Relaxed structures: BiFeO3

In BiFeO3, every Fe atom was replaced by Ti or Cr. Each began in the structure of BiFeO3, and the atoms and the lattice relaxed within its symmetry.

BiTiO3 (R-3c), unstable to distortion according to a learned potential, relaxed in SCAN+rVV10 (VASP):
{"group": "R-3c", "cell": {"a": 5.725, "c": 12.682}, "sites": [["Bi", "6a", 0, 0, 0.25], ["O", "18e", 0, 0.4182, 0.75], ["Ti", "6b", 0, 0, 0]]}

BiCrO3 (R3c), spin-polarized, relaxed in r2SCAN (our DFT code):
{"group": "R3c", "cell": {"a": 5.515, "c": 13.558}, "sites": [["Bi", "6a", 0, 0, 0.0068], ["Cr", "6a", 0, 0, 0.2842], ["O", "18b", 0.0162, 0.4428, 0.0444]]}

BiCrO3 (R3c), spin-polarized, relaxed in PBEsol (our DFT code):
{"group": "R3c", "cell": {"a": 5.486, "c": 13.309}, "sites": [["Bi", "6a", 0, 0, 0.0118], ["Cr", "6a", 0, 0, 0.284], ["O", "18b", 0.0141, 0.44, 0.0428]]}
